Relaxed structures: ScHf3

In ScHf3, one Sc atom in 6 was replaced by Ti, Y or Zr. All runs used one cell of 24 atoms, in which the atoms and the lattice relaxed.

Ti substituting for Sc in ScHf3 (P63/mmc), 1 in 6, relaxed in PBE (VASP):
{"group": "R32", "cell": {"a": 11.106, "c": 15.099}, "sites": [["Hf", "9d", 0, 0.4994, 0], ["Hf", "9e", 0, 0.169, 0.5], ["Hf", "18f", 0.0002, 0.1641, 0.1654], ["Hf", "18f", 0.0035, 0.5013, 0.6661], ["Sc", "6c", 0, 0, 0.3347], ["Sc", "9e", 0, 0.668, 0.5], ["Ti", "3a", 0, 0, 0]]}

Y substituting for Sc in ScHf3 (P63/mmc), 1 in 6, relaxed in PBE (VASP):
{"group": "R32", "cell": {"a": 11.194, "c": 15.213}, "sites": [["Hf", "9d", 0, 0.166, 0], ["Hf", "9e", 0, 0.5004, 0.5], ["Hf", "18f", 0.0002, 0.1702, 0.6683], ["Hf", "18f", 0.0032, 0.5007, 0.8329], ["Sc", "6c", 0, 0, 0.1671], ["Sc", "9d", 0, 0.6655, 0], ["Y", "3b", 0, 0, 0.5]]}

Zr substituting for Sc in ScHf3 (P63/mmc), 1 in 6, relaxed in PBE (VASP):
{"group": "R32", "cell": {"a": 11.147, "c": 15.163}, "sites": [["Hf", "9d", 0, 0.1679, 0], ["Hf", "9e", 0, 0.4999, 0.5], ["Hf", "18f", 0.0004, 0.1667, 0.6671], ["Hf", "18f", 0.0009, 0.4992, 0.1665], ["Sc", "6c", 0, 0, 0.1653], ["Sc", "9d", 0, 0.667, 0], ["Zr", "3b", 0, 0, 0.5]]}
